Hexagonal Y3Co13Si2 from first principles

The starting structure is that of Y3Co13B2 (P6/mmm), with B replaced by Si.

VASP relaxed the atoms and the lattice in PBE, with PBE PAW potentials (Si, Co, Y_sv), a 520 eV cutoff, Gaussian smearing of 0.1 eV and 6×6×3 k-points along the computed cell's own vectors. The spins are collinear and spin–orbit coupling is left out, so no moment has an orbital part. An atom's moment is the part within a sphere round it, so the atoms' moments needn't add up to the cell's. In a test, such moments on V to Ni lay typically 0.2 to 0.4 μB from measured ordered moments.

Computing times, on virtual CPUs of a shared Intel Xeon server
Method | k-points | Work | Runs | Total CPU time
PBE (VASP) | 6×6×3 | 1 cell of 18 atoms, relaxed | 4 | 4.5 h
A total includes any relaxation, mostly from another method's geometry, and further runs for band edges, spin states, other properties or references, whose cells and meshes can differ.

The PBE formation energy is against the pure elements, each relaxed by the same method, and has no fitted corrections. In a test on known compounds, such values lay typically 0.05 eV per atom from measured enthalpies, and over 0.18 in one case of ten. It doesn't show whether the crystal is stable against other compounds.

The crystal is hexagonal (P6/mmm). Its 18-atom cell in fractional coordinates:
a, b, c = 5.029, 5.029, 11.312 Å; α, β, γ = 90°, 90°, 120°
Si 0.3333 0.6667 0
Si 0.6667 0.3333 0
Co 0 0.5 0.1599
Co 0.5 0 0.1599
Co 0.5 0.5 0.1599
Co 0 0.5 0.8401
Co 0.5 0 0.8401
Co 0.5 0.5 0.8401
Co 0.3333 0.6667 0.3298
Co 0.6667 0.3333 0.3298
Co 0.6667 0.3333 0.6702
Co 0.3333 0.6667 0.6702
Co 0 0.5 0.5
Co 0.5 0 0.5
Co 0.5 0.5 0.5
Y 0 0 0.3267
Y 0 0 0.6733
Y 0 0 0

Spin moments in μB, in the same order of atoms:
PBE: −0.03 −0.03 0.79 0.79 0.79 0.79 0.79 0.79 1.56 1.56 1.56 1.56 1.61 1.61 1.61 −0.25 −0.25 −0.19

Property | Method and value
Net spin moment of the 18-atom cell | PBE gives 14.53 μB
Formation energy | PBE gives −0.267 eV/atom
Volume | PBE gives 13.76 Å³ per atom

In PBE the state given has parallel spins, and no gap or one of under 0.1 eV. Its spins started with sizes of 2.5 μB on Co. The crystal was first relaxed from a start with parallel spins, and two other patterns of signs were then tried at that geometry. Both ended with much the same moments as the first. An order that wasn't tried may lie lower. The relaxation kept the symmetry of the atoms and their starting spins. Any distortions of under 0.02 Å were then averaged out.